InAl4P3As2 (I-4m2)

This crystal was derived from InGa4P3As2 (I-4m2; itself made from GaP by substitution) by replacing Ga by Al.

How was it computed?
Our DFT code relaxed the cell in r2SCAN, with our DFT code's soft PAW datasets, plane waves to 500 eV, Gaussian smearing of 0.1 eV. A copy was also relaxed with the hybrid HSE06 (our DFT code) and PBEsol (our DFT code).

Computing times, on virtual CPUs of a shared AMD EPYC server
Method | k-points | One run
r2SCAN (our DFT code) | 7×7×7 | 92 s on 1 CPU
PBEsol (our DFT code) | 7×7×7 | 50 s on 1 CPU
mBEEF (VASP) | 7×7×7 | not given
r2SCAN+SOC (our DFT code) | 7×7×7 | 83 s on 2 CPUs
B1WC (VASP) | 4×4×4 | not given
HSE06 (our DFT code) | 7×7×7 | 54 s on 8 CPUs
One run is the wall time to compute the 10-atom cell from scratch, at fixed geometry with those k-points, plus any analysis of its bands, orbitals and charges, which differs between methods.

The formation energy's elemental references include orthorhombic P. The hardness isn't simulated, but is estimated as 0.151 times the shear modulus, by Teter's empirical rule. In tests on known covalent crystals, that was typically within 20% of the measured hardness, and at times 50% off. It leaves out the hardening of real samples by alloying, dopants and other defects.

Where are the atoms?
Tetragonal, I-4m2 (No. 119), with a = 3.985 Å, c = 28.239 Å
P 4f (0, 1/2, 0.1557), 2d (1/2, 0, 1/4)
Al 4e (0, 0, 0.3915), 4e (0, 0, 0.2029)
As 4f (1/2, 0, 0.0587)
In 2a (0, 0, 0)

What does the calculation predict?
Property | Method and value
Band gap (eV) | r2SCAN gives 1.57, HSE06 gives 1.88, PBEsol gives 1.13
Formation energy (eV/atom) | r2SCAN gives −0.628, HSE06 gives −0.612, PBEsol gives −0.450
Volume per atom (Å³) | r2SCAN gives 22.42, HSE06 gives 22.40, PBEsol gives 22.29
Bulk modulus (GPa) | HSE06 gives 81, PBEsol gives 77
Vickers hardness estimate (GPa) | HSE06 gives 6.6, PBEsol gives 5.9

In r2SCAN the gap is nearly direct; the valence edge is mainly As p and P p. The tight-binding model GFN1-xTB disagrees on the Vickers hardness estimate, giving 2.9 GPa.

What is known of its stability?
At 0 K, r2SCAN finds no imaginary vibration at the zone centre.